Tetragonal CoPt2Ni2 from first principles

The starting structure is that of Ni (Fm-3m), with 1/5 of the Ni replaced by Co and 2/5 of the Ni replaced by Pt in one ordered arrangement.

We optimised the atoms and lattice with plane-wave PBEsol in our DFT code, keeping the symmetry. We then ran mBEEF (VASP) on the result. For comparison we relaxed it with the hybrid HSE06 (our DFT code) and the machine-learned potential SevenNet-l3i5.

Computing times, on virtual CPUs of a shared AMD EPYC server
Method | k-points | One run
PBEsol (our DFT code) | 15×15×15 | 3.3 min on 1 CPU
mBEEF (VASP) | 15×15×15 | not given
r2SCAN (our DFT code) | 15×15×15 | 2 min on 2 CPUs
HSE06 (our DFT code) | 12×12×12 | 4.7 min on 16 CPUs
SevenNet-l3i5 | n/a | under 1 s on 1 CPU
PBEsol+DMFT (w2dynamics) | 14×14×14 | not given
One run is the wall time to compute the 5-atom cell from scratch, at fixed geometry with those k-points, plus any analysis of its bands, orbitals and charges, which differs between methods. DMFT's k-points and times are for primitive cells, which can have fewer atoms, and one run covers its bands and all the iterations of its loop.

HSE06 tends to make a metal's bands too wide and its moments too large, so a GGA is often nearer to measurement. mBEEF is a meta-GGA that was fitted to molecules, solids and adsorption together. The density of states is a broadened average over interpolated bands, and can be 20% or more from the value at the Fermi level itself. The spins were started parallel, and another order may lie lower.

The crystal is tetragonal (I4mm). Its primitive cell in fractional coordinates:
a, b, c = 2.651, 2.651, 9.036 Å; α, β, γ = 98.44°, 81.56°, 90°
Co 0.8058 0.1942 0.3883
Ni 0.3938 0.6062 0.2125
Ni 0.5998 0.4002 0.8004
Pt 0.9974 0.0026 0.0053
Pt 0.2033 0.7967 0.5935

Formation energy (eV/atom): PBEsol gives −0.051, SevenNet-l3i5 gives −0.057
Spin moment per atom (μB): PBEsol gives 0.76, HSE06 gives 0.99, mBEEF gives 0.89
Volume per atom (Å³): PBEsol gives 12.43, SevenNet-l3i5 gives 12.86
Bulk modulus (GPa): PBEsol gives 249, SevenNet-l3i5 gives 217
Density of states at E_F (states/eV per atom): PBEsol gives 1.34, HSE06 gives 0.38, mBEEF gives 0.99
Shear modulus (GPa): PBEsol gives 107, SevenNet-l3i5 gives 73
Debye temperature from elasticity (K): PBEsol gives 383, SevenNet-l3i5 gives 320

It has no band gap in PBEsol, and the states at the Fermi level are mainly Ni d, Pt d and Co d. It has none in HSE06 either. Dynamical mean-field theory (PBEsol+DMFT in w2dynamics; U = 7.3 eV and J = 0.88 eV on Co d; U = 8.5 eV and J = 0.93 eV on Ni d) describes the paramagnet at 600 K. Such results depend on U and J. The paramagnet is a metal whose quasiparticles are damped, so its mass enhancement is rough. It has a mass enhancement of 2.6 and unscreened d moments of up to 1.4 μB.

At 0 K, PBEsol finds no imaginary vibration at the zone centre, though SevenNet-l3i5 finds a vibration that is very soft or unstable.